Relaxed structures: Ti2Si3Nb2C7

In Ti2Si3Nb2C7, one Nb atom in 6 (site 2 of 2) was replaced by Mo, Ta or W. All runs used one cell of 42 atoms, in which the atoms and the lattice relaxed.

Ti2Si3Nb2C7 (Cm), relaxed in r2SCAN:
{"group": "Cm", "cell": {"a": 5.602, "b": 3.234, "c": 19.039, "beta": 95.63}, "sites": [["C", "2a", 0.0359, 0.5, 0.6077], ["C", "2a", 0.1509, 0, 0.4527], ["C", "2a", 0.1819, 0.5, 0.0455], ["C", "2a", 0.2448, 0, 0.7345], ["C", "2a", 0.2738, 0.5, 0.3217], ["C", "2a", 0.3973, 0, 0.1921], ["C", "2a", 0.4652, 0.5, 0.8951], ["Nb", "2a", 0.1886, 0, 0.5657], ["Nb", "2a", 0.2844, 0, 0.853], ["Si", "2a", 0.0705, 0.5, 0.7113], ["Si", "2a", 0.3073, 0.5, 0.422], ["Si", "2a", 0.4298, 0, 0.2895], ["Ti", "2a", 0.002, 0, 0.0061], ["Ti", "2a", 0.2177, 0.5, 0.1532]]}

Ti2Si3Nb2C7 (Cm), relaxed in PBEsol:
{"group": "Cm", "cell": {"a": 5.575, "b": 3.219, "c": 18.969, "beta": 95.63}, "sites": [["C", "2a", 0.0361, 0.5, 0.6081], ["C", "2a", 0.151, 0, 0.4529], ["C", "2a", 0.1817, 0.5, 0.0451], ["C", "2a", 0.2451, 0, 0.7354], ["C", "2a", 0.2738, 0.5, 0.3214], ["C", "2a", 0.3971, 0, 0.1915], ["C", "2a", 0.4652, 0.5, 0.8952], ["Nb", "2a", 0.1886, 0, 0.5655], ["Nb", "2a", 0.2845, 0, 0.8531], ["Si", "2a", 0.0706, 0.5, 0.712], ["Si", "2a", 0.3074, 0.5, 0.4223], ["Si", "2a", 0.4297, 0, 0.2893], ["Ti", "2a", 0.002, 0, 0.006], ["Ti", "2a", 0.2174, 0.5, 0.1524]]}

Mo substituting for Nb (site 2 of 2) in Ti2Si3Nb2C7 (Cm), 1 in 6, relaxed in r2SCAN:
42
Lattice="4.8349 -2.7914 0.0002 4.8349 2.7914 0.0001 -1.6112 0.9302 18.9635" pbc="T T T"
Ti 0.003 -0.002 0.115
Ti 3.22 -0.002 0.115
Ti 6.446 0.004 0.115
C 3.23 -1.865 0.857
C 1.612 0.938 0.856
C 4.828 0.927 0.856
Ti 3.224 -1.861 2.899
Ti 1.612 0.931 2.898
Ti 4.834 0.93 2.898
C 1.612 -0.931 3.644
C 4.835 -0.93 3.645
C 3.223 1.861 3.645
Si 1.612 -0.93 5.489
Si 4.835 -0.931 5.49
Si 3.223 1.861 5.49
C 3.223 -1.861 6.101
C 1.612 0.93 6.101
C 4.835 0.93 6.101
Si 3.22 -1.859 8.002
Si 1.615 0.932 8.002
Si 4.835 0.927 8.002
C 0 0 8.579
C 3.223 0 8.586
C 6.447 0 8.586
Nb 0 0 10.71
Nb 3.223 0 10.733
Nb 6.447 0 10.733
C 1.605 -0.927 11.537
C 4.835 -0.939 11.537
C 3.231 1.865 11.537
Si 1.608 -0.929 13.492
Si 4.835 -0.935 13.492
Si 3.227 1.863 13.492
C 3.223 0 13.932
C 6.447 0 13.932
C 0 0 13.97
Mo 0 0 16.171
Nb 3.224 0 16.165
Nb 6.447 -0.001 16.165
C 3.264 -1.885 16.967
C 1.572 0.906 16.966
C 4.836 0.977 16.966

Mo substituting for Nb (site 2 of 2) in Ti2Si3Nb2C7 (Cm), 1 in 6, relaxed in PBEsol:
42
Lattice="4.8119 -2.7782 -0.0004 4.812 2.7782 -0.0002 -1.6053 0.9268 18.8956" pbc="T T T"
Ti 0 0 0.112
Ti 3.206 0 0.111
Ti 6.415 0.002 0.111
C 3.212 -1.855 0.844
C 1.603 0.933 0.844
C 4.806 0.923 0.844
Ti 3.208 -1.852 2.871
Ti 1.603 0.927 2.871
Ti 4.811 0.926 2.871
C 1.603 -0.926 3.619
C 4.811 -0.926 3.619
C 3.207 1.852 3.62
Si 1.603 -0.926 5.465
Si 4.811 -0.926 5.466
Si 3.208 1.852 5.466
C 3.207 -1.852 6.074
C 1.604 0.926 6.075
C 4.812 0.926 6.075
Si 3.206 -1.851 7.978
Si 1.606 0.927 7.978
Si 4.812 0.924 7.978
C 0 0 8.553
C 3.208 0 8.56
C 6.416 0 8.559
Nb 0 0 10.674
Nb 3.208 0 10.69
Nb 6.416 0 10.689
C 1.598 -0.923 11.502
C 4.812 -0.932 11.501
C 3.213 1.855 11.502
Si 1.601 -0.924 13.457
Si 4.811 -0.928 13.457
Si 3.209 1.854 13.457
C -0.001 0 13.933
C 3.207 0.001 13.9
C 6.415 0.001 13.899
Mo -0.001 0.001 16.103
Nb 3.207 0.001 16.112
Nb 6.415 0 16.112
C 3.251 -1.877 16.91
C 1.559 0.901 16.909
C 4.811 0.977 16.909

Ta substituting for Nb (site 2 of 2) in Ti2Si3Nb2C7 (Cm), 1 in 6, relaxed in r2SCAN:
42
Lattice="4.8513 -2.8009 0 4.8514 2.8011 0 -1.6172 0.9337 18.9393" pbc="T T T"
Ti 0 0 0.112
Ti 3.235 0 0.112
Ti 6.469 0 0.112
C 3.234 -1.867 0.86
C 1.617 0.933 0.86
C 4.852 0.934 0.86
Ti 3.234 -1.867 2.9
Ti 1.617 0.934 2.9
Ti 4.851 0.934 2.9
C 1.617 -0.933 3.637
C 4.851 -0.933 3.637
C 3.234 1.868 3.637
Si 1.617 -0.933 5.482
Si 4.851 -0.933 5.482
Si 3.234 1.868 5.482
C 3.234 -1.867 6.092
C 1.617 0.934 6.092
C 4.851 0.934 6.092
Si 3.233 -1.867 7.993
Si 1.617 0.934 7.993
Si 4.851 0.933 7.993
C 0 0 8.571
C 3.234 0 8.575
C 6.468 0 8.575
Nb 0 0 10.71
Nb 3.234 0 10.717
Nb 6.468 0 10.717
C 1.614 -0.932 11.513
C 4.851 -0.937 11.513
C 3.237 1.869 11.513
Si 1.617 -0.933 13.473
Si 4.851 -0.934 13.473
Si 3.235 1.868 13.473
C 0 0 13.933
C 3.234 0 13.912
C 6.468 0 13.912
Ta 0.001 0 16.154
Nb 3.235 0 16.152
Nb 6.469 0 16.152
C 3.239 -1.87 16.947
C 1.614 0.931 16.947
C 4.852 0.938 16.947

Ta substituting for Nb (site 2 of 2) in Ti2Si3Nb2C7 (Cm), 1 in 6, relaxed in PBEsol:
42
Lattice="4.829 -2.788 -0.0007 4.8291 2.7882 -0.0003 -1.6116 0.9305 18.8716" pbc="T T T"
Ti 0 0 0.112
Ti 3.219 0 0.111
Ti 6.438 0 0.111
C 3.218 -1.858 0.848
C 1.609 0.929 0.848
C 4.83 0.93 0.848
Ti 3.218 -1.858 2.875
Ti 1.609 0.93 2.875
Ti 4.828 0.93 2.875
C 1.609 -0.929 3.612
C 4.828 -0.929 3.612
C 3.218 1.859 3.612
Si 1.609 -0.929 5.459
Si 4.828 -0.929 5.458
Si 3.218 1.859 5.459
C 3.218 -1.858 6.065
C 1.609 0.93 6.065
C 4.828 0.93 6.065
Si 3.218 -1.858 7.968
Si 1.609 0.93 7.969
Si 4.828 0.929 7.968
C 0 0 8.544
C 3.219 0 8.547
C 6.438 0 8.547
Nb -0.001 0 10.67
Nb 3.219 0.001 10.675
Nb 6.438 0.001 10.674
C 1.607 -0.928 11.478
C 4.828 -0.931 11.478
C 3.221 1.861 11.478
Si 1.608 -0.928 13.436
Si 4.828 -0.929 13.435
Si 3.218 1.86 13.436
C -0.001 0.001 13.897
C 3.218 0.001 13.877
C 6.437 0.001 13.877
Ta -0.001 0.001 16.1
Nb 3.218 0.001 16.095
Nb 6.438 0.001 16.095
C 3.219 -1.859 16.89
C 1.608 0.93 16.891
C 4.828 0.931 16.89

W substituting for Nb (site 2 of 2) in Ti2Si3Nb2C7 (Cm), 1 in 6, relaxed in r2SCAN:
42
Lattice="4.8355 -2.7918 0.0002 4.8355 2.7917 0.0001 -1.6113 0.9303 18.9648" pbc="T T T"
Ti 0.003 -0.002 0.117
Ti 3.22 -0.002 0.117
Ti 6.447 0.004 0.117
C 3.229 -1.864 0.856
C 1.612 0.938 0.856
C 4.829 0.927 0.856
Ti 3.224 -1.862 2.9
Ti 1.612 0.931 2.9
Ti 4.835 0.93 2.9
C 1.612 -0.931 3.644
C 4.836 -0.931 3.645
C 3.224 1.861 3.645
Si 1.612 -0.931 5.489
Si 4.836 -0.931 5.49
Si 3.224 1.861 5.49
C 3.223 -1.861 6.1
C 1.612 0.931 6.1
C 4.836 0.93 6.1
Si 3.22 -1.859 8.003
Si 1.616 0.933 8.003
Si 4.836 0.926 8.003
C 0 0 8.575
C 3.224 0 8.587
C 6.447 0 8.587
Nb 0 0 10.703
Nb 3.224 0 10.735
Nb 6.448 0 10.735
C 1.602 -0.925 11.541
C 4.836 -0.943 11.541
C 3.234 1.867 11.541
Si 1.609 -0.929 13.49
Si 4.836 -0.935 13.49
Si 3.227 1.863 13.49
C 3.224 0 13.934
C 6.447 0 13.934
C 0 0 13.993
W 0 0 16.176
Nb 3.225 0 16.159
Nb 6.448 -0.001 16.159
C 3.27 -1.888 16.966
C 1.567 0.904 16.965
C 4.837 0.982 16.965

W substituting for Nb (site 2 of 2) in Ti2Si3Nb2C7 (Cm), 1 in 6, relaxed in PBEsol:
42
Lattice="4.813 -2.7788 -0.0004 4.813 2.7788 -0.0002 -1.6055 0.9269 18.8995" pbc="T T T"
Ti 0.001 -0.001 0.115
Ti 3.206 -0.001 0.115
Ti 6.416 0.003 0.115
C 3.212 -1.855 0.845
C 1.604 0.933 0.845
C 4.807 0.924 0.845
Ti 3.209 -1.852 2.873
Ti 1.604 0.927 2.873
Ti 4.812 0.926 2.873
C 1.604 -0.926 3.62
C 4.813 -0.926 3.62
C 3.208 1.853 3.62
Si 1.604 -0.926 5.467
Si 4.813 -0.926 5.467
Si 3.208 1.853 5.467
C 3.208 -1.852 6.075
C 1.604 0.927 6.075
C 4.813 0.926 6.075
Si 3.206 -1.851 7.979
Si 1.607 0.928 7.979
Si 4.813 0.924 7.979
C 0 0 8.551
C 3.209 0 8.561
C 6.417 0 8.56
Nb 0 0 10.67
Nb 3.209 0 10.691
Nb 6.417 0 10.691
C 1.597 -0.922 11.505
C 4.813 -0.935 11.505
C 3.216 1.857 11.505
Si 1.602 -0.925 13.456
Si 4.812 -0.928 13.456
Si 3.21 1.854 13.456
C 3.208 0 13.902
C 6.417 0 13.902
C -0.001 0 13.953
W -0.001 0.001 16.112
Nb 3.208 0.001 16.109
Nb 6.417 0 16.109
C 3.253 -1.878 16.914
C 1.559 0.901 16.913
C 4.812 0.979 16.913
